Relaxed structures: Mn2Au5

Films of Mn2Au5 with (100) faces were cut to different thicknesses. Each has the bulk's composition, and bare surfaces. The in-plane lattice was held at the bulk's, and all atoms relaxed.

Mn2Au5 (C2/m), spin-polarized, relaxed in PBEsol (GPAW):
{"group": "C2/m", "cell": {"a": 9.155, "b": 3.867, "c": 6.528, "beta": 96.89}, "sites": [["Au", "2a", 0, 0, 0], ["Au", "4i", 0.1374, 0, 0.4328], ["Au", "4i", 0.214, 0.5, 0.1453], ["Mn", "4i", 0.0755, 0.5, 0.7184]]}

The (100) surface of Mn2Au5 (C2/m), 4.5 Å film, spin-polarized, relaxed in PBEsol (GPAW):
7
Lattice="3.8671 0 0 0 6.5276 0 0 0 16.8567" pbc="T T F"
Au 0 5.2 6.66
Au 1.934 3.259 7.146
Mn 0 1.392 7.746
Au 1.934 5.978 8.428
Mn 0 4.037 9.111
Au 1.934 2.17 9.711
Au 0 0.229 10.196

The (100) surface of Mn2Au5 (C2/m), 9.0 Å film, spin-polarized, relaxed in PBEsol (GPAW):
14
Lattice="3.8671 0 0 0 6.5276 0 0 0 21.371" pbc="T T F"
Au 0 5.187 6.657
Au 1.934 3.282 7.181
Mn 0 1.399 7.729
Au 1.934 6.123 8.336
Mn 0 4.062 9.092
Au 1.934 2.124 9.685
Au 0 0.144 10.383
Au 1.934 4.735 10.988
Au 0 2.755 11.686
Mn 1.934 0.818 12.279
Au 0 5.285 13.035
Mn 1.934 3.48 13.642
Au 0 1.598 14.19
Au 1.934 6.221 14.715

The (100) surface of Mn2Au5 (C2/m), 13.5 Å film, spin-polarized, relaxed in PBEsol (GPAW):
21
Lattice="3.8671 0 0 0 6.5276 0 0 0 25.8854" pbc="T T F"
Au 0 5.171 6.633
Au 1.934 3.28 7.179
Mn 0 1.408 7.725
Au 1.934 6.127 8.302
Mn 0 4.065 9.082
Au 1.934 2.132 9.688
Au 0 0.154 10.332
Au 1.934 4.734 10.973
Au 0 2.769 11.703
Mn 1.934 0.822 12.255
Au 0 5.429 12.943
Mn 1.934 3.508 13.63
Au 0 1.562 14.182
Au 1.934 6.124 14.913
Au 0 4.176 15.553
Au 1.934 2.198 16.197
Mn 0 0.266 16.803
Au 1.934 4.731 17.583
Mn 0 2.923 18.161
Au 1.934 1.051 18.707
Au 0 5.687 19.253
